Computed properties of SnCa2ZnHf4O12 (Immm)

SnCa2ZnHf4O12 was modelled from SnZn3Ti4O12 (Im-3) by replacing Ti by Hf, then replacing 66.7% of the Zn by Ca in an ordered pattern.

Method
The geometry is from PBEsol (Quantum ESPRESSO, 60 Ry cutoff) under symmetry constraints. Single-point runs followed with the hybrid HSE06@PBE (GPAW). Values from the machine-learned potential SevenNet-l3i5 follow a separate relaxation.

Computing times, on virtual CPUs of a shared server
Method | k-points | One run
PBEsol (Quantum ESPRESSO) | 4×4×4 | 6 min on 8 CPUs
HSE06@PBE (GPAW) | 2×2×2 | not given
SevenNet-l3i5 | n/a | 1.3 s on 1 CPU
One run is the wall time to compute the 20-atom cell from scratch, at fixed geometry with those k-points, plus any analysis of its bands, orbitals and charges, which differs between methods.

A machine-learned potential finds that this structure, once disturbed, distorts and gains at least 13 meV per atom.

Structure
data_SnCa2ZnHf4O12
_symmetry_space_group_name_H-M 'Immm'
_symmetry_Int_Tables_number 71
_cell_length_a 7.929
_cell_length_b 7.931
_cell_length_c 7.963
_cell_angle_alpha 90
_cell_angle_beta 90
_cell_angle_gamma 90
loop_
_atom_site_label
_atom_site_fract_x
_atom_site_fract_y
_atom_site_fract_z
O1 0 0.2281 0.3157
O2 0.1855 0.3178 0
O3 0.2596 0 0.1816
Hf1 0.25 0.25 0.25
Ca1 0.5 0 0
Ca2 0 0 0.5
Zn1 0 0.5 0
Sn1 0 0 0

Hf has 6 O at 2.06 to 2.12 Å; Zn has 4 O at 2.06 Å; Sn has 4 O at 2.52 Å.

Properties
Method | Band gap (eV) | Formation energy (eV/atom) | Volume per atom (Å³) | Bulk modulus (GPa)
PBEsol | 3.30 | −3.043 | 12.52 | n/a
HSE06@PBE | 4.41 | n/a | n/a | n/a
SevenNet-l3i5 | n/a | −2.956 | 12.90 | 169

In PBEsol the gap is indirect; the valence edge is mainly O p and Sn s.

Stability
At 0 K, SevenNet-l3i5 finds it unstable, with imaginary vibration at the zone centre (down to 127i cm⁻¹).